Relaxed structures: TiPdSi4

In TiPdSi4 at 20 GPa, every Ti atom was replaced by Hf or Ta. Each began in the structure of TiPdSi4, and the atoms and the lattice relaxed at 20 GPa within its symmetry.

HfPdSi4 (F222), at 20 GPa, relaxed in PBEsol (VASP):
{"group": "F222", "cell": {"a": 4.724, "b": 7.76, "c": 8.777}, "sites": [["Hf", "4b", 0, 0, 0.5], ["Pd", "4d", 0.25, 0.25, 0.75], ["Si", "8f", 0, 0.1597, 0], ["Si", "8i", 0.25, 0.0873, 0.25]]}

TaPdSi4 (F222), at 20 GPa, relaxed in PBEsol (VASP):
{"group": "F222", "cell": {"a": 4.543, "b": 7.742, "c": 8.892}, "sites": [["Pd", "4d", 0.25, 0.25, 0.75], ["Si", "8f", 0, 0.1625, 0], ["Si", "8i", 0.25, 0.0869, 0.25], ["Ta", "4b", 0, 0, 0.5]]}
